Relaxed structures: CoCu

Films of CoCu were cut with (0001) or (10-11) faces. Each has the bulk's composition, and bare surfaces. Indices refer to the conventional cell of the ordered crystal (R-3m). On the cubic axes of the simpler crystal in which Co and Cu aren't told apart, (0001) is of the type {111} and (10-11) is of the type {533}. The in-plane lattice was held at the bulk's, and all atoms relaxed.

CoCu (R-3m), spin-polarized, relaxed in r2SCAN:
{"group": "R-3m", "cell": {"a": 2.49, "c": 24.752}, "sites": [["Co", "6c", 0, 0, 0.1275], ["Cu", "6c", 0, 0, 0.3756]]}

The (0001) surface of CoCu (R-3m), 16.4 Å film, spin-polarized, relaxed in r2SCAN:
8
Lattice="2.4905 0 0 -1.2453 2.1569 0 0 0 27.2692" pbc="T T F"
Cu 0 1.438 6.46
Co 0 0 8.547
Co 1.245 0.719 10.48
Cu 0 1.438 12.59
Cu 0 0 14.68
Co 1.245 0.719 16.789
Co 0 1.438 18.723
Cu 0 0 20.81

The (0001) surface of CoCu (R-3m), 16.4 Å film, spin-polarized, relaxed in PBEsol:
8
Lattice="2.4752 0 0 -1.2376 2.1436 0 0 0 27.2692" pbc="T T F"
Cu 0 1.429 6.516
Co 0 0 8.593
Co 1.238 0.715 10.502
Cu 0 1.429 12.593
Cu 0 0 14.676
Co 1.238 0.715 16.767
Co 0 1.429 18.676
Cu 0 0 20.753

The (10-11) surface of CoCu (R-3m), 8.5 Å film, spin-polarized, relaxed in r2SCAN:
16
Lattice="2.4905 0 0 -1.2453 8.282 0 0 0 21.0117" pbc="T T F"
Cu 1.245 6.984 6.551
Co 0 4.889 7.122
Co 1.245 2.917 7.641
Cu 0 0.774 7.964
Cu 0 6.952 8.653
Co 1.245 4.768 9.178
Co 0 2.766 9.694
Cu 1.245 0.607 10.19
Cu 1.245 6.734 10.822
Co 0 4.575 11.318
Co 1.245 2.573 11.833
Cu 0 0.389 12.358
Cu 0 6.567 13.048
Co 1.245 4.424 13.371
Co 0 2.452 13.89
Cu 1.245 0.357 14.461
